Sr8SbAs3 (Amm2)

This crystal was built from Sr2Sb (I4/mmm) by replacing 75% of the Sb by As in an ordered pattern.

Method
r2SCAN: meta-GGA DFT (our DFT code), gave the structure
PBEsol: plane-wave DFT (our DFT code), relaxed for itself
MACE-MPA-0: machine-learned potential, relaxed for itself
HSEsol: hybrid DFT (our DFT code), relaxed for itself

Computing times, on virtual CPUs of a shared AMD EPYC server
Method | k-points | One run
r2SCAN (our DFT code) | 4×4×4 | 1.8 min on 1 CPU
PBEsol (our DFT code) | 4×4×4 | 61 s on 1 CPU
rSCAN (VASP) | 4×4×4 | not given
HSE06 (VASP) | 2×2×2 | not given
HSEsol (our DFT code) | 3×3×3 | 82 s on 2 CPUs
MACE-MPA-0 | n/a | under 1 s on 1 CPU
One run is the wall time to compute the 12-atom cell from scratch, at fixed geometry with those k-points, plus any analysis of its bands, orbitals and charges, which differs between methods. Semilocal runs correct the energies, forces and stresses of HSEsol (our DFT code) for a coarse k-mesh, and a single run's time leaves them out.

HSEsol is HSE06's screened hybrid on PBEsol in place of PBE.

Structure
The crystal is orthorhombic (Amm2). Its primitive cell in POSCAR format:
Sr8SbAs3
1.0
-4.8966 4.8966 0
-4.8955 -4.8955 0
2.4478 2.4478 8.5513
Sr As Sb
8 3 1
Direct
0.7463 0.2459 0.9954
0.2537 0.7496 0.9954
0.2537 0.2459 0.9954
0.7463 0.7496 0.9954
0 0.182 0.364
0.5 0.6821 0.3641
0.5 0.3166 0.6333
0 0.8256 0.6511
0 0.3672 0.7343
0.5 0.8665 0.7331
0.5 0.1323 0.2646
0 0.6369 0.2737

Properties
Property | r2SCAN | PBEsol | MACE-MPA-0 | HSEsol
Formation energy (eV/atom) | −1.045 | −0.877 | −0.829 | n/a
Volume per atom (Å³) | 34.16 | 32.71 | 34.54 | 33.04
Bulk modulus (GPa) | n/a | 32 | 29 | n/a
Shear modulus (GPa) | n/a | 23 | 18 | n/a
Debye temperature from elasticity (K) | n/a | 233 | 211 | n/a

It has no band gap in r2SCAN.

Stability
At 0 K, r2SCAN finds no imaginary vibration at the zone centre. Its r2SCAN energy of mixing from Sr2Sb and Sr2As in the I4/mmm structure is +9 meV/atom.